Relaxed structures: TaTe2

The amount of Sn in TaTe2 was varied, by putting it in place of one Te atom (site 1 of 3) in cells of 54, 27 and 18 atoms. In each cell the atoms and the lattice relaxed.

Sn substituting for Te (site 1 of 3) in TaTe2 (C2/m), 2.78% Sn, relaxed in r2SCAN+D3(BJ) (our DFT code):
54
Lattice="0 10.9531 0 -4.0272 -5.4766 -8.7768 -14.7576 0 0.0298" pbc="T T T"
Te -9.239 -1.827 -8.667
Te -9.239 1.827 -8.667
Te -9.254 5.477 -8.654
Te -16.635 -3.65 -8.617
Te -16.658 0 -8.636
Te -16.635 3.65 -8.617
Ta -2.958 -3.67 -6.193
Ta -10.297 -1.846 -6.223
Ta -2.969 0 -6.23
Ta -10.297 1.846 -6.223
Ta -2.958 3.67 -6.193
Ta -10.321 5.477 -6.213
Te -12.348 -3.65 -6.062
Te -4.995 -1.86 -6.065
Te -12.315 0 -6.071
Te -4.995 1.86 -6.065
Te -12.348 3.65 -6.062
Sn -5.152 5.477 -6.066
Te -15.717 -1.83 -5.429
Te -8.296 0 -5.444
Te -15.717 1.83 -5.429
Te -8.256 3.692 -5.443
Te -15.718 5.477 -5.39
Te -8.256 7.261 -5.443
Te -10.456 -1.837 -3.326
Te -3.102 0 -3.321
Te -10.456 1.837 -3.326
Te -3.119 3.674 -3.32
Te -10.478 5.477 -3.31
Te -3.119 7.279 -3.32
Te -13.837 0 -2.692
Te -6.418 1.826 -2.692
Te -13.822 3.645 -2.681
Te -6.405 5.477 -2.723
Te -13.822 7.308 -2.681
Te -6.418 9.127 -2.692
Ta -8.448 0 -2.539
Ta -15.87 1.843 -2.51
Ta -8.445 3.665 -2.541
Ta -15.845 5.477 -2.491
Ta -8.445 7.288 -2.541
Ta -15.87 9.11 -2.51
Te -9.512 0 -0.099
Te -2.139 1.808 -0.074
Te -9.508 3.658 -0.096
Te -2.14 5.477 -0.077
Te -9.508 7.295 -0.096
Te -2.139 9.145 -0.074
Ta -14.73 0 -0.019
Ta -7.366 1.834 0.014
Ta -0.008 3.632 -0.01
Ta -7.354 5.477 -0.003
Ta -0.008 7.321 -0.01
Ta -7.366 9.119 0.014

Sn substituting for Te (site 1 of 3) in TaTe2 (C2/m), 2.78% Sn, relaxed in rVV10 (our DFT code):
54
Lattice="0 11.0856 0 -4.0845 -5.5428 -8.8942 -15.0425 0 0.0645" pbc="T T T"
Ta -11.598 -3.681 -8.86
Ta -11.598 3.681 -8.86
Te -9.395 -1.849 -8.773
Te -9.395 1.849 -8.773
Te -9.416 5.543 -8.761
Te -16.921 -3.694 -8.719
Te -16.952 0 -8.731
Te -16.921 3.694 -8.719
Ta -2.991 -3.708 -6.296
Ta -10.494 -1.864 -6.298
Ta -3.011 0 -6.326
Ta -10.494 1.864 -6.298
Ta -2.991 3.708 -6.296
Ta -10.516 5.543 -6.29
Te -12.581 -3.694 -6.112
Te -5.072 -1.885 -6.134
Te -12.553 0 -6.118
Te -5.072 1.885 -6.134
Te -12.581 3.694 -6.112
Sn -5.236 5.543 -6.119
Te -15.998 -1.849 -5.48
Te -8.447 0 -5.503
Te -15.998 1.849 -5.48
Te -8.42 3.728 -5.498
Te -8.42 7.357 -5.498
Te -16 5.543 -5.44
Te -3.154 0 -3.36
Te -3.172 3.722 -3.364
Te -3.172 7.364 -3.364
Te -10.657 -1.856 -3.345
Te -10.657 1.856 -3.345
Te -10.677 5.543 -3.331
Te -14.096 0 -2.71
Te -6.536 1.849 -2.721
Te -14.077 3.689 -2.698
Te -6.526 5.543 -2.745
Te -14.077 7.396 -2.698
Te -6.536 9.236 -2.721
Ta -8.605 0 -2.544
Ta -16.167 1.868 -2.505
Ta -8.604 3.708 -2.542
Ta -16.138 5.543 -2.484
Ta -8.604 7.378 -2.542
Ta -16.167 9.217 -2.505
Te -9.702 0 -0.072
Te -2.175 1.823 -0.063
Te -9.702 3.703 -0.068
Te -2.175 5.543 -0.07
Te -9.702 7.383 -0.068
Te -2.175 9.262 -0.063
Ta -15.002 0 0.012
Ta -7.499 5.543 0.024
Ta -15.042 3.668 0.054
Ta -15.042 7.418 0.054

Sn substituting for Te (site 1 of 3) in TaTe2 (C2/m), 2.78% Sn, relaxed in HSE06+D3(BJ) (our DFT code):
54
Lattice="0 10.6673 0 -3.9824 -5.3337 -8.5927 -14.178 0 -0.1616" pbc="T T T"
Te -15.997 -3.556 -8.658
Ta -11.06 -3.548 -8.671
Te -16.022 0 -8.672
Ta -11.06 3.548 -8.671
Te -15.997 3.556 -8.658
Te -8.899 -1.779 -8.603
Te -8.899 1.779 -8.603
Te -8.918 5.334 -8.589
Ta -9.997 -1.801 -6.201
Ta -9.997 1.801 -6.201
Ta -10.025 5.334 -6.19
Ta -2.936 -3.592 -6.09
Ta -2.957 0 -6.124
Ta -2.936 3.592 -6.09
Te -12.053 -3.554 -6.015
Te -12.016 0 -6.019
Te -12.053 3.554 -6.015
Te -4.971 -1.822 -5.926
Te -4.971 1.822 -5.926
Sn -5.147 5.334 -5.922
Te -15.125 -1.784 -5.503
Te -15.125 1.784 -5.503
Te -15.105 5.334 -5.471
Te -7.997 0 -5.418
Te -7.96 3.605 -5.41
Te -7.96 7.062 -5.41
Te -10.148 -1.789 -3.351
Te -10.148 1.789 -3.351
Te -3.071 0 -3.265
Te -3.079 3.576 -3.261
Te -10.173 5.334 -3.332
Te -3.079 7.091 -3.261
Te -13.216 0 -2.842
Te -13.209 3.55 -2.832
Te -6.096 5.334 -2.775
Te -13.209 7.117 -2.832
Te -6.103 1.78 -2.744
Te -6.103 8.887 -2.744
Ta -8.136 0 -2.565
Ta -15.254 1.789 -2.637
Ta -8.139 3.568 -2.56
Ta -15.233 5.334 -2.621
Ta -8.139 7.1 -2.56
Ta -15.254 8.879 -2.637
Ta -14.147 0 -0.212
Te -9.229 0 -0.166
Ta -14.174 3.531 -0.171
Te -9.226 3.564 -0.156
Ta -14.174 7.136 -0.171
Te -9.226 7.103 -0.156
Te -2.138 1.763 -0.057
Ta -7.061 5.334 -0.088
Te -2.13 5.334 -0.052
Te -2.138 8.905 -0.057

Sn substituting for Te (site 1 of 3) in TaTe2 (C2/m), 5.56% Sn, relaxed in r2SCAN+D3(BJ) (our DFT code):
27
Lattice="-7.3634 -5.4665 0.0158 -7.3634 5.4665 0.0158 3.3458 0 -8.7706" pbc="T T T"
Te -1.843 -3.642 -8.636
Te -1.882 0 -8.644
Te -1.843 3.642 -8.636
Ta -2.918 -3.644 -6.181
Ta -2.958 0 -6.211
Ta -2.918 3.644 -6.181
Te -4.975 -1.859 -6.055
Sn 2.269 0 -6.073
Te -4.975 1.859 -6.055
Te -0.901 -1.791 -5.457
Te -0.901 1.791 -5.457
Te -8.291 0 -5.406
Te -10.473 -1.804 -3.299
Te -3.108 0 -3.306
Te -10.473 1.804 -3.299
Te -6.414 -1.828 -2.696
Te 0.938 0 -2.749
Te -6.414 1.828 -2.696
Ta -8.464 -3.636 -2.53
Ta -8.438 0 -2.513
Ta -8.464 3.636 -2.53
Te -9.488 -3.669 -0.06
Te -9.491 0 -0.07
Te -9.488 3.669 -0.06
Ta -7.357 -1.849 -0.001
Ta -14.672 0 -0.033
Ta -7.357 1.849 -0.001

Sn substituting for Te (site 1 of 3) in TaTe2 (C2/m), 5.56% Sn, relaxed in rVV10 (our DFT code):
27
Lattice="-7.5102 -5.5331 0.0388 -7.5102 5.5331 0.0388 3.4396 0 -8.9153" pbc="T T T"
Te -1.837 -3.689 -8.772
Te -1.903 0 -8.774
Te -1.837 3.689 -8.772
Ta -2.959 -3.699 -6.288
Ta -3.004 0 -6.31
Ta -2.959 3.699 -6.288
Te -5.055 -1.889 -6.126
Sn 2.312 0 -6.149
Te -5.055 1.889 -6.126
Te -0.914 -1.819 -5.538
Te -8.432 0 -5.466
Te -0.914 1.819 -5.538
Te -10.67 -1.822 -3.323
Te -3.161 0 -3.347
Te -10.67 1.822 -3.323
Te 0.963 0 -2.789
Te -6.532 -1.854 -2.721
Te -6.532 1.854 -2.721
Ta -8.624 -3.68 -2.532
Ta -8.591 0 -2.516
Ta -8.624 3.68 -2.532
Te -9.683 -3.723 -0.027
Ta -7.501 -1.901 0.024
Ta -14.958 0 0.02
Te -9.665 0 -0.039
Ta -7.501 1.901 0.024
Te -9.683 3.723 -0.027

Sn substituting for Te (site 1 of 3) in TaTe2 (C2/m), 5.56% Sn, relaxed in HSE06+D3(BJ) (our DFT code):
27
Lattice="-7.0788 -5.3126 -0.0718 -7.0788 5.3126 -0.0718 3.1127 0 -8.5055" pbc="T T T"
Te -1.773 -3.539 -8.487
Te -1.813 0 -8.483
Te -1.773 3.539 -8.487
Ta -2.903 -3.568 -6.087
Ta -2.954 0 -6.105
Ta -2.903 3.568 -6.087
Te -4.959 -1.82 -5.918
Te -4.959 1.82 -5.918
Sn 1.96 0 -5.832
Te -7.975 0 -5.386
Te -0.901 -1.738 -5.33
Te -0.901 1.738 -5.33
Te -10.153 -1.756 -3.331
Te -10.153 1.756 -3.331
Te -3.087 0 -3.242
Te -6.091 -1.777 -2.743
Te 0.973 0 -2.709
Te -6.091 1.777 -2.743
Ta -8.148 -3.537 -2.545
Ta -8.12 0 -2.541
Ta -8.148 3.537 -2.545
Ta -14.097 0 -0.201
Te -9.202 -3.564 -0.121
Ta -7.059 -1.797 -0.086
Te -9.201 0 -0.134
Ta -7.059 1.797 -0.086
Te -9.202 3.564 -0.121

Sn substituting for Te (site 1 of 3) in TaTe2 (C2/m), 8.33% Sn, relaxed in r2SCAN+D3(BJ) (our DFT code):
18
Lattice="0.012 -7.2729 -0.0061 -7.3307 -1.8061 0.0045 -4.0158 1.8177 -8.7495" pbc="T T T"
Te -9.182 -5.44 -8.615
Te -9.164 -1.809 -8.636
Ta -2.928 -3.643 -6.161
Ta -2.892 0 -6.183
Sn -5.075 -5.476 -6.053
Te -4.954 -1.8 -6.066
Te -8.208 -3.652 -5.477
Te -8.215 -7.222 -5.42
Te -3.136 -3.659 -3.292
Te -3.109 0.02 -3.32
Te -6.387 -5.437 -2.75
Te -6.397 -1.81 -2.713
Ta -8.443 -3.64 -2.561
Ta -8.42 -7.246 -2.521
Te -2.104 -5.466 -0.057
Ta -7.289 -1.819 -0.054
Te -2.119 -1.81 -0.083
Ta -7.309 -5.43 -0.04

Sn substituting for Te (site 1 of 3) in TaTe2 (C2/m), 8.33% Sn, relaxed in rVV10 (our DFT code):
18
Lattice="0.0102 -7.3696 -0.0059 -7.4827 -1.8321 0.0373 -4.0592 1.8411 -8.8639" pbc="T T T"
Te -9.332 -5.514 -8.711
Te -9.31 -1.838 -8.73
Ta -2.96 -3.69 -6.259
Ta -2.93 0 -6.281
Sn -5.161 -5.545 -6.108
Te -5.027 -1.826 -6.127
Te -8.372 -7.328 -5.465
Te -8.36 -3.698 -5.524
Te -3.159 0.021 -3.36
Te -3.185 -3.709 -3.334
Te -6.512 -5.512 -2.757
Te -6.521 -1.836 -2.73
Ta -8.605 -3.691 -2.553
Ta -8.583 -7.345 -2.511
Te -2.161 -1.832 -0.074
Ta -7.457 -5.501 0.002
Te -2.144 -5.541 -0.045
Ta -7.434 -1.849 -0.022

Sn substituting for Te (site 1 of 3) in TaTe2 (C2/m), 8.33% Sn, relaxed in HSE06+D3(BJ) (our DFT code):
18
Lattice="0.0074 -7.0588 -0.0036 -7.0587 -1.757 -0.0769 -3.9628 1.7645 -8.5773" pbc="T T T"
Te -8.82 -1.764 -8.569
Te -8.839 -5.285 -8.542
Ta -2.931 -3.556 -6.07
Ta -2.885 0.018 -6.097
Sn -5.106 -5.313 -5.909
Te -4.942 -1.744 -5.935
Te -7.932 -7.006 -5.383
Te -7.947 -3.557 -5.425
Te -3.072 0.017 -3.267
Te -3.103 -3.545 -3.235
Te -6.078 -5.285 -2.793
Te -6.077 -1.76 -2.752
Ta -8.131 -3.531 -2.566
Ta -8.118 -7.04 -2.536
Ta -7.02 -5.275 -0.113
Ta -7.006 -1.769 -0.132
Te -2.117 -1.759 -0.058
Te -2.104 -5.301 -0.036

Sn substituting for Te (site 1 of 3) in TaTe2 (C2/m), 8.33% Sn, relaxed in LDA (SIESTA):
18
Lattice="0.0063 -7.1361 -0.0031 -7.2196 -1.7776 -0.0096 -3.9704 1.784 -8.6329" pbc="T T T"
Te -8.992 -1.783 -8.552
Te -9.013 -5.344 -8.528
Ta -2.919 -3.586 -6.093
Ta -2.885 0.013 -6.119
Te -4.949 -1.766 -5.961
Sn -5.084 -5.367 -5.94
Te -8.085 -7.097 -5.364
Te -8.089 -3.587 -5.412
Te -3.093 0.019 -3.274
Te -3.119 -3.586 -3.246
Te -6.24 -5.343 -2.745
Te -6.239 -1.781 -2.71
Ta -8.284 -7.119 -2.496
Ta -8.301 -3.571 -2.53
Ta -7.174 -1.792 -0.065
Te -2.13 -1.774 -0.064
Te -2.116 -5.364 -0.039
Ta -7.194 -5.333 -0.044
